Relaxed structures: Nb2Si3C5

In Nb2Si3C5, a fraction x of the Nb atoms was replaced by Mo. Every composition used one cell of 10 atoms with 2 of these sites, and the atoms and the lattice relaxed.

Nb2Si3C5 (Imm2), relaxed in r2SCAN+rVV10:
{"group": "Imm2", "cell": {"a": 3.158, "b": 16.059, "c": 4.666}, "sites": [["C", "2b", 0, 0.5, 0.987], ["C", "4d", 0, 0.0995, 0.0403], ["C", "4d", 0, 0.289, 0.9723], ["Nb", "4d", 0, 0.3955, 0.2413], ["Si", "2a", 0, 0, 0.2628], ["Si", "4d", 0, 0.201, 0.2463]]}

NbMoSi3C5 (Cm), relaxed in PBEsol:
{"group": "Cm", "cell": {"a": 16.594, "b": 3.1, "c": 4.675, "beta": 106.22}, "sites": [["C", "2a", 0.001, 0, 0.009], ["C", "2a", 0.0994, 0.5, 0.5693], ["C", "2a", 0.209, 0, 0.233], ["C", "2a", 0.29, 0.5, 0.8121], ["C", "2a", 0.4002, 0, 0.358], ["Mo", "2a", 0.1044, 0, 0.8744], ["Nb", "2a", 0.3961, 0.5, 0.6479], ["Si", "2a", 0.0025, 0.5, 0.2423], ["Si", "2a", 0.1999, 0.5, 0.4545], ["Si", "2a", 0.2977, 0, 0.0495]]}

NbMoSi3C5 (Cm), relaxed in r2SCAN+rVV10:
{"group": "Cm", "cell": {"a": 16.674, "b": 3.1, "c": 4.668, "beta": 106.09}, "sites": [["C", "2a", 0.0002, 0, 0.9947], ["C", "2a", 0.0993, 0.5, 0.6436], ["C", "2a", 0.2106, 0, 0.1863], ["C", "2a", 0.2894, 0.5, 0.7629], ["C", "2a", 0.4009, 0, 0.436], ["Mo", "2a", 0.3952, 0.5, 0.1197], ["Nb", "2a", 0.1048, 0, 0.3529], ["Si", "2a", 0.2021, 0.5, 0.9485], ["Si", "2a", 0.3004, 0, 0.5445], ["Si", "2a", 0.4971, 0, 0.7608]]}

Mo2Si3C5 (Imm2), relaxed in r2SCAN+rVV10:
{"group": "Imm2", "cell": {"a": 3.166, "b": 15.246, "c": 4.732}, "sites": [["C", "2a", 0, 0, 0.0593], ["C", "4d", 0, 0.2004, 0.0113], ["C", "4d", 0, 0.3941, 0.9795], ["Mo", "4d", 0, 0.0869, 0.7297], ["Si", "2b", 0, 0.5, 0.7729], ["Si", "4d", 0, 0.294, 0.7384]]}
